Trigonal Hf2TiMoN4 from first principles

The starting structure is that of TiN (Fm-3m), with 1/2 of the Ti replaced by Hf and 1/4 of the Ti replaced by Mo in one ordered arrangement.

Method
The geometry is from PBE (VASP, 520 eV cutoff) under symmetry constraints. Values from the machine-learned potential PET-OMAD-S follow a separate relaxation.

Computing times, on virtual CPUs of a shared server
Method | k-points | One run
PBE (VASP) | 13×13×13 | 1.9 min on 4 CPUs
PET-OMAD-S | n/a | under 1 s on 1 CPU
One run is the wall time to compute the 8-atom cell from scratch, at fixed geometry with those k-points, plus any analysis of its bands, orbitals and charges, which differs between methods.

A machine-learned potential finds that this structure, once disturbed, distorts and gains at least 7 meV per atom. The density of states is a broadened average over interpolated bands, and can be 20% or more from the value at the Fermi level itself. The k-mesh alone can make changes of about 3% in the density of states, so its trend here is hardly resolved.

Structure
{"space_group": "R3m (No. 160, hexagonal axes)", "abc_angstrom": [3.134, 3.134, 30.432], "angles": [90, 90, 120], "sites": [["N", "3a", 0, 0, 0.6233], ["N", "3a", 0, 0, 0.8791], ["N", "3a", 0, 0, 0.1246], ["N", "3a", 0, 0, 0.3731], ["Ti", "3a", 0, 0, 0.2521], ["Mo", "3a", 0, 0, 0.9975], ["Hf", "3a", 0, 0, 0.5025], ["Hf", "3a", 0, 0, 0.7477]]}

Properties
Method | Formation energy (eV/atom) | Volume per atom (Å³) | Bulk modulus (GPa) | Density of states at E_F (states/eV per atom)
PBE | −1.322 | 10.79 | n/a | 0.47
PET-OMAD-S | −1.509 | 10.49 | 248 | n/a

It has no band gap in PBE, and the states at the Fermi level are mainly Mo d, Ti d and Hf d.

Stability
At 0 K, PET-OMAD-S finds it unstable, with imaginary vibration in a supercell of 32 atoms (down to 108i cm⁻¹).